SnPb2CdS4 (P4/mmm)

SnPb2CdS4 was built from Sn3ZnS4 (Pm-3m; itself made from Mg3ZnO4 by substitution) by replacing Zn by Cd, then replacing 66.7% of the Sn by Pb in an ordered pattern.

Structure relaxed by r2SCAN in the program VASP. Relaxed separately: PBEsol (VASP) and the machine-learned potential PET-MAD-S 1.6.

Computing times, on virtual CPUs of a shared Intel Xeon server
Method | k-points | One run
r2SCAN (VASP) | 7×7×7 | 3.8 min on 1 CPU
PBEsol (VASP) | 7×7×7 | 1.7 min on 1 CPU
LAK (VASP) | 7×7×7 | 5.6 min on 1 CPU
PET-MAD-S 1.6 | n/a | under 1 s on 1 CPU
One run is the wall time to compute the 8-atom cell from scratch, at fixed geometry with those k-points, plus any analysis of its bands, orbitals and charges, which differs between methods.

A machine-learned potential finds that this structure, once disturbed, distorts and gains at least 27 meV per atom. The formation energy's elemental references include the S8 molecule. The density of states is a broadened average over interpolated bands, and can be 20% or more from the value at the Fermi level itself.

Formation energy (eV/atom): r2SCAN gives −0.567, PBEsol gives −0.482, PET-MAD-S 1.6 gives −0.597
Volume per atom (Å³): r2SCAN gives 24.61, PBEsol gives 23.77, PET-MAD-S 1.6 gives 24.77
Bulk modulus (GPa): PET-MAD-S 1.6 gives 60
Density of states within 0.4 eV of E_F (states/eV per atom): r2SCAN gives 0.11, PBEsol gives 0.14

It has no band gap in r2SCAN. Local-orbital BLYP in the program SIESTA disagrees on the volume per atom, giving 27.26 Å³.

At 0 K, PET-MAD-S 1.6 finds it unstable, with imaginary vibration at the zone centre (down to 121i cm⁻¹).

The crystal is tetragonal (P4/mmm). Its primitive cell in fractional coordinates:
a, b, c = 5.818, 5.818, 5.816 Å; α, β, γ = 90°, 90°, 90°
S 0.5 0 0
S 0.5 0.5 0.5
S 0 0 0.5
S 0 0.5 0
Cd 0 0 0
Pb 0 0.5 0.5
Pb 0.5 0 0.5
Sn 0.5 0.5 0